Relaxed structures: WTi3O8

One point defect at a time was put into WTi3O8: W-on-Ti antisite (site 1 of 2); Ti vacancy (site 2 of 2). The perfect cell has 24 atoms. Its lattice was held, and the atoms relaxed.

WTi3O8 (P2/m), relaxed in r2SCAN:
{"group": "P2/m", "cell": {"a": 4.673, "b": 2.923, "c": 9.342, "beta": 90.89}, "sites": [["O", "2m", 0.1882, 0, 0.4016], ["O", "2m", 0.2143, 0, 0.8971], ["O", "2n", 0.29, 0.5, 0.1498], ["O", "2n", 0.3124, 0.5, 0.6504], ["Ti", "1f", 0, 0.5, 0.5], ["Ti", "2m", 0.4954, 0, 0.2586], ["W", "1b", 0, 0.5, 0]]}

A neutral W-on-Ti antisite (site 1 of 2) in WTi3O8 (P2/m), 24-atom cell, relaxed in r2SCAN (doubtful: the cells may differ in a second way, such as a distortion that only some of them made, so their differences needn't come from the stated change):
24
Lattice="-4.6728 2.9228 0.0363 4.6728 2.9228 -0.0363 0.0726 -2.9228 -9.3415" pbc="T T T"
O -0.871 0 -8.388
O 3.603 0 -8.375
O 1.397 -1.587 -7.951
O 1.397 1.587 -7.951
Ti 2.279 0 -6.979
W -2.229 0 -6.903
O 3.323 1.428 -6.077
O -1.35 1.495 -6.041
O 0.919 0 -5.61
O 1.036 2.923 -5.595
Ti 0.045 -1.435 -4.624
Ti 0.045 1.435 -4.624
O -0.854 0 -3.767
O -0.793 2.923 -3.742
O 1.501 1.433 -3.286
O -3.172 1.49 -3.25
Ti -2.194 2.923 -2.371
Ti 2.208 2.923 -2.377
O -1.373 1.387 -1.425
O -1.373 4.458 -1.425
O -3.58 2.923 -1.018
O 0.891 2.923 -0.926
W -0.026 1.284 -0.026
W -0.026 4.561 -0.026

A neutral W-on-Ti antisite (site 1 of 2) in WTi3O8 (P2/m), 24-atom cell, relaxed in PBEsol (doubtful: the cells may differ in a second way, such as a distortion that only some of them made, so their differences needn't come from the stated change):
24
Lattice="-4.6718 2.9025 0.0366 4.6718 2.9025 -0.0366 0.0732 -2.9025 -9.3355" pbc="T T T"
O -0.864 0 -8.378
O 3.607 0 -8.374
O 1.398 -1.588 -7.951
O 1.398 1.588 -7.951
Ti 2.279 0 -6.983
W -2.227 0 -6.891
O 3.323 1.406 -6.071
O -1.349 1.496 -6.035
O 0.914 0 -5.614
O 1.036 2.903 -5.585
Ti 0.048 -1.427 -4.62
Ti 0.048 1.427 -4.62
O -0.86 0 -3.761
O -0.791 2.903 -3.729
O 1.5 1.413 -3.289
O -3.172 1.49 -3.252
Ti -2.192 2.903 -2.36
Ti 2.217 2.903 -2.396
O -1.378 1.369 -1.416
O -1.378 4.437 -1.416
O -3.589 2.903 -1.016
O 0.888 2.903 -0.929
W -0.025 1.292 -0.027
W -0.025 4.513 -0.027

A neutral Ti vacancy (site 2 of 2) in WTi3O8 (P2/m), 24-atom cell, relaxed in r2SCAN:
{"group": "C2/m", "cell": {"a": 9.346, "b": 5.846, "c": 10.38, "beta": 115.86}, "sites": [["O", "4i", 0.0157, 0.5, 0.2685], ["O", "4i", 0.0686, 0, 0.3407], ["O", "4i", 0.1694, 0.5, 0.1291], ["O", "4i", 0.1913, 0, 0.16], ["O", "8j", 0.1114, 0.2113, 0.9196], ["O", "8j", 0.1655, 0.2214, 0.5984], ["Ti", "2c", 0, 0, 0.5], ["Ti", "8j", 0.1425, 0.2481, 0.2666], ["W", "4i", 0.1985, 0.5, 0.9587]]}

A neutral Ti vacancy (site 2 of 2) in WTi3O8 (P2/m), 24-atom cell, relaxed in PBEsol:
{"group": "C2/m", "cell": {"a": 9.344, "b": 5.805, "c": 10.374, "beta": 115.86}, "sites": [["O", "4i", 0.0121, 0.5, 0.2658], ["O", "4i", 0.0679, 0, 0.3406], ["O", "4i", 0.1683, 0.5, 0.1292], ["O", "4i", 0.1912, 0, 0.1606], ["O", "8j", 0.1113, 0.2087, 0.92], ["O", "8j", 0.1661, 0.2215, 0.5985], ["Ti", "2c", 0, 0, 0.5], ["Ti", "8j", 0.1419, 0.2482, 0.2659], ["W", "4i", 0.198, 0.5, 0.9583]]}
